Relaxed structures: Ti2NbVO8

Biaxial strain was applied to Ti2NbVO8 in the (001) plane. Positive strain is tensile. Indices refer to the conventional cell of the ordered crystal (Cm). The atoms and the rest of the lattice relaxed, so that the only stress is the imposed one.

Ti2NbVO8 (Cm), -2% biaxial strain in the (001) plane, spin-polarized, relaxed in PBEsol (VASP):
{"group": "Cm", "cell": {"a": 12.09, "b": 3.702, "c": 6.666, "beta": 106.71}, "sites": [["Nb", "2a", 0.1951, 0.5, 0.2805], ["O", "2a", 0.0602, 0.5, 0.3739], ["O", "2a", 0.13, 0.5, 0.0015], ["O", "2a", 0.1395, 0, 0.7074], ["O", "2a", 0.2365, 0, 0.3498], ["O", "2a", 0.2647, 0.5, 0.6483], ["O", "2a", 0.3624, 0, 0.9971], ["O", "2a", 0.3665, 0.5, 0.3031], ["O", "2a", 0.441, 0, 0.6264], ["Ti", "2a", 0.0983, 0.5, 0.7024], ["Ti", "2a", 0.3993, 0, 0.2857], ["V", "2a", 0.3065, 0, 0.7238]]}

Ti2NbVO8 (Cm), -1% biaxial strain in the (001) plane, spin-polarized, relaxed in PBEsol (VASP):
{"group": "Cm", "cell": {"a": 12.214, "b": 3.74, "c": 6.612, "beta": 106.93}, "sites": [["Nb", "2a", 0.1968, 0.5, 0.2849], ["O", "2a", 0.0596, 0.5, 0.3699], ["O", "2a", 0.1321, 0.5, 0.0028], ["O", "2a", 0.139, 0, 0.7051], ["O", "2a", 0.2372, 0, 0.3505], ["O", "2a", 0.2637, 0.5, 0.6479], ["O", "2a", 0.3609, 0, 0.9968], ["O", "2a", 0.3662, 0.5, 0.3031], ["O", "2a", 0.4419, 0, 0.629], ["Ti", "2a", 0.0981, 0.5, 0.7013], ["Ti", "2a", 0.3995, 0, 0.2877], ["V", "2a", 0.3049, 0, 0.721]]}

Ti2NbVO8 (Cm), +1% biaxial strain in the (001) plane, spin-polarized, relaxed in PBEsol (VASP):
{"group": "Cm", "cell": {"a": 12.461, "b": 3.816, "c": 6.525, "beta": 107.34}, "sites": [["Nb", "2a", 0.1995, 0.5, 0.2917], ["O", "2a", 0.059, 0.5, 0.3638], ["O", "2a", 0.1353, 0.5, 0.0043], ["O", "2a", 0.139, 0, 0.7019], ["O", "2a", 0.2379, 0, 0.3496], ["O", "2a", 0.2621, 0.5, 0.6488], ["O", "2a", 0.3588, 0, 0.9968], ["O", "2a", 0.3645, 0.5, 0.3021], ["O", "2a", 0.4433, 0, 0.6316], ["Ti", "2a", 0.0979, 0.5, 0.6991], ["Ti", "2a", 0.4004, 0, 0.2928], ["V", "2a", 0.3022, 0, 0.7175]]}

Ti2NbVO8 (Cm), +2% biaxial strain in the (001) plane, spin-polarized, relaxed in PBEsol (VASP) (doubtful):
{"group": "Cm", "cell": {"a": 12.584, "b": 3.853, "c": 6.488, "beta": 107.54}, "sites": [["Nb", "2a", 0.2008, 0.5, 0.2945], ["O", "2a", 0.0589, 0.5, 0.3614], ["O", "2a", 0.1366, 0.5, 0.0048], ["O", "2a", 0.1393, 0, 0.7004], ["O", "2a", 0.2383, 0, 0.3488], ["O", "2a", 0.2612, 0.5, 0.6495], ["O", "2a", 0.358, 0, 0.9972], ["O", "2a", 0.3634, 0.5, 0.3021], ["O", "2a", 0.4441, 0, 0.6325], ["Ti", "2a", 0.0978, 0.5, 0.698], ["Ti", "2a", 0.401, 0, 0.2948], ["V", "2a", 0.3006, 0, 0.7158]]}

Ti2NbVO8 (Cm), +2% biaxial strain in the (001) plane, other dimensions held, spin-polarized, relaxed in PBEsol (VASP):
{"group": "Cm", "cell": {"a": 12.584, "b": 3.853, "c": 6.577, "beta": 107.45}, "sites": [["Nb", "2a", 0.3006, 0, 0.7075], ["O", "2a", 0.0555, 0.5, 0.3699], ["O", "2a", 0.1373, 0, 0.6995], ["O", "2a", 0.1417, 0.5, 0.0026], ["O", "2a", 0.239, 0, 0.3526], ["O", "2a", 0.2622, 0.5, 0.652], ["O", "2a", 0.3602, 0.5, 0.2969], ["O", "2a", 0.3632, 0, 0.994], ["O", "2a", 0.4408, 0, 0.6363], ["Ti", "2a", 0.0995, 0.5, 0.7069], ["Ti", "2a", 0.4018, 0, 0.3003], ["V", "2a", 0.1984, 0.5, 0.2815]]}
